Relaxed structures: In4BNP4

In In4BNP4, every P atom was replaced by As or Sb. Each began in the structure of In4BNP4, and the atoms and the lattice relaxed within its symmetry.

In4BNAs4 (R3m), relaxed in PBEsol (VASP):
{"group": "R3m", "cell": {"a": 3.953, "c": 49.765}, "sites": [["As", "3a", 0, 0, 0.1455], ["As", "3a", 0, 0, 0.348], ["As", "3a", 0, 0, 0.5534], ["As", "3a", 0, 0, 0.9613], ["B", "3a", 0, 0, 0.0026], ["In", "3a", 0, 0, 0.1973], ["In", "3a", 0, 0, 0.4015], ["In", "3a", 0, 0, 0.6054], ["In", "3a", 0, 0, 0.789], ["N", "3a", 0, 0, 0.7459]]}

In4BNSb4 (R3m), unstable to distortion according to a learned potential, relaxed in PBEsol (VASP):
{"group": "R3m", "cell": {"a": 4.174, "c": 53.376}, "sites": [["B", "3a", 0, 0, 0.0046], ["In", "3a", 0, 0, 0.1957], ["In", "3a", 0, 0, 0.4041], ["In", "3a", 0, 0, 0.6048], ["In", "3a", 0, 0, 0.7858], ["N", "3a", 0, 0, 0.7459], ["Sb", "3a", 0, 0, 0.144], ["Sb", "3a", 0, 0, 0.3503], ["Sb", "3a", 0, 0, 0.5529], ["Sb", "3a", 0, 0, 0.9619]]}

In4BNAs4 (R3m), held on the lattice of In4BNP4, relaxed in r2SCAN (VASP):
{"group": "R3m", "cell": {"a": 3.862, "c": 48.187}, "sites": [["As", "3a", 0, 0, 0.1454], ["As", "3a", 0, 0, 0.3482], ["As", "3a", 0, 0, 0.5535], ["As", "3a", 0, 0, 0.9615], ["B", "3a", 0, 0, 0.0033], ["In", "3a", 0, 0, 0.1972], ["In", "3a", 0, 0, 0.4014], ["In", "3a", 0, 0, 0.6054], ["In", "3a", 0, 0, 0.789], ["N", "3a", 0, 0, 0.7451]]}

In4BNAs4 (R3m), held on the lattice of In4BNP4, relaxed in PBEsol (VASP):
{"group": "R3m", "cell": {"a": 3.836, "c": 48.084}, "sites": [["As", "3a", 0, 0, 0.1453], ["As", "3a", 0, 0, 0.3482], ["As", "3a", 0, 0, 0.5537], ["As", "3a", 0, 0, 0.9619], ["B", "3a", 0, 0, 0.0038], ["In", "3a", 0, 0, 0.197], ["In", "3a", 0, 0, 0.4014], ["In", "3a", 0, 0, 0.6054], ["In", "3a", 0, 0, 0.7885], ["N", "3a", 0, 0, 0.7447]]}
